Relaxed structures: Mo3ReS5Se3

In Mo3ReS5Se3, one Se atom in 6 (site 2 of 3) was replaced by P or As. All runs used one cell of 24 atoms, in which the atoms and the lattice relaxed.

Mo3ReS5Se3 (Pm), relaxed in PBE+D3(BJ) (VASP):
{"group": "Pm", "cell": {"a": 5.495, "b": 3.166, "c": 12.351, "beta": 90.1}, "sites": [["Mo", "1a", 0.1668, 0, 0.2494], ["Mo", "1a", 0.8506, 0, 0.7538], ["Mo", "1b", 0.6673, 0.5, 0.2489], ["Re", "1b", 0.3163, 0.5, 0.7545], ["S", "1a", 0.1723, 0, 0.883], ["S", "1a", 0.834, 0, 0.3758], ["S", "1a", 0.8341, 0, 0.1227], ["S", "1b", 0.3327, 0.5, 0.1228], ["S", "1b", 0.3347, 0.5, 0.3754], ["Se", "1a", 0.1673, 0, 0.6065], ["Se", "1b", 0.6616, 0.5, 0.6175], ["Se", "1b", 0.6622, 0.5, 0.8898]]}

P substituting for Se (site 2 of 3) in Mo3ReS5Se3 (Pm), 1 in 6, relaxed in PBE+D3(BJ) (VASP):
24
Lattice="0 -6.3336 0 5.4768 -3.1668 -0.001 -0.0026 3.1668 12.2648" pbc="T T T"
Se 1.825 -1.583 1.282
P 1.834 -4.75 1.378
S 4.551 -6.326 1.47
S 4.551 -3.174 1.47
Re 3.62 -4.75 2.999
Mo 0.921 -3.192 3.01
Re 3.659 -1.583 2.993
Mo 0.921 0.025 3.01
Se 4.556 -6.337 4.747
Se 4.556 -3.163 4.747
Se 1.839 -1.583 4.728
Se 1.829 -4.75 4.757
S 3.651 -4.75 7.653
S 0.912 -3.167 7.651
S 3.65 -1.583 7.652
S 0.912 0 7.651
Mo 4.563 -6.336 9.212
Mo 1.824 -4.75 9.215
Mo 4.563 -3.164 9.212
Mo 1.826 -1.583 9.216
S 3.656 -4.75 10.774
S 0.911 -3.163 10.778
S 3.65 -1.583 10.783
S 0.911 -0.003 10.778

As substituting for Se (site 2 of 3) in Mo3ReS5Se3 (Pm), 1 in 6, relaxed in PBE+D3(BJ) (VASP):
24
Lattice="0 -6.3419 0 5.4822 -3.171 -0.0023 -0.0055 3.171 12.3169" pbc="T T T"
As 1.832 -4.756 1.264
Se 1.828 -1.585 1.314
S 4.551 -6.337 1.503
S 4.551 -3.176 1.503
Re 3.646 -4.756 3.04
Mo 0.907 -3.181 3.047
Re 3.662 -1.585 3.028
Mo 0.907 0.01 3.047
Se 4.558 -6.348 4.788
Se 1.831 -4.756 4.765
Se 4.558 -3.165 4.788
Se 1.84 -1.585 4.764
S 3.653 -4.756 7.682
S 0.912 -3.17 7.682
S 3.652 -1.585 7.682
S 0.912 -0.001 7.682
Mo 4.566 -6.343 9.24
Mo 1.826 -4.756 9.245
Mo 4.566 -3.17 9.24
Mo 1.826 -1.585 9.247
S 3.658 -4.756 10.805
S 0.909 -3.171 10.806
S 3.657 -1.585 10.809
S 0.909 0 10.806
